Relaxed structures: SnGe3Se2S2

Superlattices of SnGe3Se2S2 and SnGe3Te2Se2 were built with (001) interfaces. Each has n planes of S and then n of Te, and n was varied. Indices refer to the conventional cell of the ordered crystal (Pm). Each stands free: its atoms and lattice relaxed, so the two kinds of layer share one in-plane lattice. The two pure crystals are given unstrained, in the same structure.

SnGe3TeSe2S (Pm), 2 + 2 superlattice, relaxed in rev-vdW-DF2 (VASP):
{"group": "Pm", "cell": {"a": 4.532, "b": 3.971, "c": 22.397, "beta": 90.19}, "sites": [["Ge", "1a", 0.8401, 0, 0.944], ["Ge", "1a", 0.945, 0, 0.4318], ["Ge", "1b", 0.1003, 0.5, 0.0611], ["Ge", "1b", 0.1401, 0.5, 0.5548], ["Ge", "1b", 0.3743, 0.5, 0.8251], ["Ge", "1b", 0.3919, 0.5, 0.3038], ["S", "1b", 0.0098, 0.5, 0.1683], ["S", "1b", 0.4984, 0.5, 0.93], ["Se", "1a", 0.02, 0, 0.3163], ["Se", "1a", 0.4784, 0, 0.0676], ["Se", "1a", 0.507, 0, 0.5746], ["Se", "1a", 0.9967, 0, 0.8319], ["Sn", "1a", 0.5426, 0, 0.702], ["Sn", "1a", 0.6251, 0, 0.1885], ["Te", "1b", 0.0072, 0.5, 0.675], ["Te", "1b", 0.5231, 0.5, 0.4251]]}

SnGe3TeSe2S (Pm), 3 + 3 superlattice, relaxed in rev-vdW-DF2 (VASP):
{"group": "Pm", "cell": {"a": 4.481, "b": 3.993, "c": 33.608, "beta": 90.36}, "sites": [["Ge", "1a", 0.8565, 0, 0.0393], ["Ge", "1a", 0.9044, 0, 0.3726], ["Ge", "1a", 0.9338, 0, 0.7141], ["Ge", "1b", 0.1044, 0.5, 0.9612], ["Ge", "1b", 0.1122, 0.5, 0.2824], ["Ge", "1b", 0.1332, 0.5, 0.6332], ["Ge", "1b", 0.3566, 0.5, 0.4563], ["Ge", "1b", 0.3863, 0.5, 0.8002], ["Ge", "1b", 0.3994, 0.5, 0.1193], ["S", "1b", 0.0116, 0.5, 0.8897], ["S", "1b", 0.0249, 0.5, 0.2111], ["S", "1b", 0.5137, 0.5, 0.049], ["Se", "1a", 0.0115, 0, 0.7913], ["Se", "1a", 0.0194, 0, 0.114], ["Se", "1a", 0.4861, 0, 0.9571], ["Se", "1a", 0.4991, 0, 0.2803], ["Se", "1a", 0.5038, 0, 0.6207], ["Se", "1a", 0.9786, 0, 0.449], ["Sn", "1a", 0.5279, 0, 0.5354], ["Sn", "1a", 0.6213, 0, 0.8765], ["Sn", "1a", 0.6293, 0, 0.1996], ["Te", "1b", 0.4778, 0.5, 0.3757], ["Te", "1b", 0.5103, 0.5, 0.7194], ["Te", "1b", 0.9978, 0.5, 0.5527]]}

SnGe3Te2Se2 (Pm), relaxed in rev-vdW-DF2 (VASP):
{"group": "Pm", "cell": {"a": 4.639, "b": 4.089, "c": 11.448, "beta": 90.12}, "sites": [["Ge", "1a", 0.0802, 0, 0.1298], ["Ge", "1b", 0.6409, 0.5, 0.3773], ["Ge", "1b", 0.8575, 0.5, 0.8853], ["Se", "1a", 0.5, 0, 0.8558], ["Se", "1a", 0.998, 0, 0.3518], ["Sn", "1a", 0.4438, 0, 0.613], ["Te", "1b", 0.4886, 0.5, 0.1405], ["Te", "1b", 0.9911, 0.5, 0.6466]]}
